Crystal record: Mn2Pt2Ni7 (C2/m)

This crystal was derived from Co2Pt2Ni7 (C2/m) by replacing Co by Mn.

The geometry is from PBEsol (VASP, 500 eV cutoff) under symmetry constraints. Single-point runs followed with r2SCAN (VASP). Values from the machine-learned potential PET-OMat-S follow a separate relaxation.

Computing times, on virtual CPUs of a shared Intel Xeon server
Method | k-points | One run
PBEsol (VASP) | 9×9×4 | not given
r2SCAN (VASP) | 9×9×4 | not given
PET-OMat-S | n/a | under 1 s on 1 CPU
PBEsol+DMFT (w2dynamics) | 10×10×4 | 17 min on 16 CPUs
One run is the wall time to compute the 11-atom cell from scratch, at fixed geometry with those k-points, plus any analysis of its bands, orbitals and charges, which differs between methods. DMFT's k-points and times are for primitive cells, which can have fewer atoms, and one run covers its bands and all the iterations of its loop.

The formation energy's elemental references include antiferromagnetic fcc Mn. The density of states is a broadened average over interpolated bands, and can be 20% or more from the value at the Fermi level itself. The spins were started parallel, and another order may lie lower.

Property | Method and value
Formation energy (eV/atom) | PBEsol gives −0.036, PET-OMat-S gives −0.067
Spin moment per atom (μB) | PBEsol gives 1.00, r2SCAN gives 1.19
Volume per atom (Å³) | PBEsol gives 11.68, PET-OMat-S gives 12.20
Bulk modulus (GPa) | PET-OMat-S gives 175
Density of states within 0.4 eV of E_F (states/eV per atom) | PBEsol gives 1.35, r2SCAN gives 0.80

It has no band gap in PBEsol, and the states at the Fermi level are mainly Ni d. Dynamical mean-field theory (PBEsol+DMFT in w2dynamics; U = 6 eV and J = 0.76 eV on Mn d; U = 8.5 eV and J = 0.93 eV on Ni d) describes the paramagnet at 600 K. Such results depend on U and J. The paramagnet is a metal whose carriers scatter off the localised d electrons of Mn, so no mass enhancement is given. It has unscreened d moments of up to 3.4 μB.

At 0 K, PET-OMat-S finds no imaginary vibration in a supercell of 44 atoms.

The crystal is monoclinic, C2/m (No. 12), with a = 8.100 Å, b = 3.588 Å, c = 9.159 Å, β = 105.2°. Its sites are Mn 4i (0.368, 0, 0.550); Ni 2a (0, 0, 0), 4i (0.090, 0, 0.632), 4i (0.182, 0, 0.283), 4i (0.458, 0, 0.190); Pt 4i (0.727, 0, 0.100).